Relaxed structures: Ge2Si5

One point defect at a time was put into Ge2Si5: Si vacancy (site 1 of 10); Si vacancy (site 4 of 10). The perfect cell has 42 atoms. Its lattice was held, and the atoms relaxed.

Ge2Si5 (R3m), relaxed in PBEsol (VASP):
{"group": "R3m", "cell": {"a": 3.886, "c": 66.605}, "sites": [["Ge", "3a", 0, 0, 0.357], ["Ge", "3a", 0, 0, 0.4651], ["Ge", "3a", 0, 0, 0.6069], ["Ge", "3a", 0, 0, 0.7853], ["Si", "3a", 0, 0, 0.0359], ["Si", "3a", 0, 0, 0.0712], ["Si", "3a", 0, 0, 0.1792], ["Si", "3a", 0, 0, 0.2145], ["Si", "3a", 0, 0, 0.321], ["Si", "3a", 0, 0, 0.501], ["Si", "3a", 0, 0, 0.6429], ["Si", "3a", 0, 0, 0.7493], ["Si", "3a", 0, 0, 0.8927], ["Si", "3a", 0, 0, 0.928]]}

A neutral Si vacancy (site 1 of 10) in Ge2Si5 (R3m), 42-atom cell, relaxed in PBEsol (VASP):
41
Lattice="0 -6.7313 0 -5.8295 3.3657 0 1.9432 -1.1219 -22.2015" pbc="T T T"
Si -1.947 -3.322 -21.535
Si -3.856 -0.017 -21.527
Si -0.04 -0.019 -21.535
Si -1.946 -5.59 -20.745
Si -3.905 -2.251 -20.745
Si 0.009 -2.249 -20.743
Ge -1.943 -5.595 -18.309
Ge -3.899 -2.251 -18.309
Ge 0.008 -2.248 -18.308
Si 0 -4.486 -17.457
Si -1.946 -1.12 -17.486
Si -3.888 2.243 -17.457
Si 0.001 -4.486 -15.084
Si -1.946 -1.12 -15.103
Si -3.887 2.242 -15.084
Si -1.944 -3.362 -14.303
Si -3.885 -0.001 -14.286
Si -0.003 -0.001 -14.303
Si -1.942 -3.364 -11.921
Si -3.885 -0.001 -11.898
Si -0.001 -0.001 -11.921
Si -1.934 -5.604 -11.122
Si -3.886 -2.254 -11.122
Si -0.006 -2.24 -11.123
Ge -1.923 -5.6 -8.698
Ge -3.884 -2.267 -8.698
Ge -0.014 -2.235 -8.698
Ge 0.036 -4.47 -7.763
Ge -1.973 -1.105 -7.768
Ge -3.884 2.204 -7.763
Si 0.058 -4.46 -5.333
Si -1.989 -1.095 -5.338
Si -3.881 2.18 -5.333
Si -1.939 -3.368 -4.675
Si 0.004 -0.003 -4.675
Si -3.878 -0.005 -4.289
Si -1.945 -3.364 -2.338
Si -0.002 0 -2.338
Ge -3.889 -1.944 -1.79
Ge -5.579 0.977 -1.778
Ge -2.204 0.974 -1.79

A neutral Si vacancy (site 4 of 10) in Ge2Si5 (R3m), 42-atom cell, relaxed in PBEsol (VASP):
41
Lattice="0 -6.7313 0 -5.8295 3.3657 0 1.9432 -1.1219 -22.2015" pbc="T T T"
Si -1.943 -3.364 -21.346
Si -3.884 -0.001 -21.307
Si -0.001 -0.001 -21.346
Si -1.929 -5.601 -20.538
Si -3.887 -2.26 -20.538
Si -0.012 -2.237 -20.538
Ge -1.917 -5.595 -18.092
Ge -3.886 -2.274 -18.092
Ge -0.024 -2.23 -18.092
Si 0.053 -4.458 -17.223
Si -1.993 -1.093 -17.225
Si -3.885 2.183 -17.223
Si 0.131 -4.412 -14.836
Si -2.073 -1.047 -14.838
Si -3.886 2.092 -14.836
Si -1.943 -3.366 -14.293
Si 0 0 -14.293
Si -3.885 -0.001 -13.299
Si -1.943 -3.366 -11.973
Si 0 0 -11.973
Si 0.162 -2.337 -11.47
Si -3.886 -2.055 -11.473
Si -2.107 1.027 -11.473
Ge 0.051 -2.273 -9.03
Ge -3.888 -2.181 -9.033
Ge -1.998 1.092 -9.033
Ge -3.887 -4.46 -8.062
Ge -0.025 -4.501 -8.062
Ge -1.923 -1.134 -8.061
Si -3.885 -4.472 -5.623
Si -0.013 -4.496 -5.623
Si -1.932 -1.128 -5.623
Si -1.941 -3.364 -4.808
Si -3.888 0.001 -4.844
Si -0.001 -0.002 -4.808
Si -1.94 -3.364 -2.422
Si -3.889 0.002 -2.446
Si 0 -0.004 -2.422
Ge -3.886 -2.24 -1.586
Ge 0.003 -2.246 -1.561
Ge -1.946 1.12 -1.586
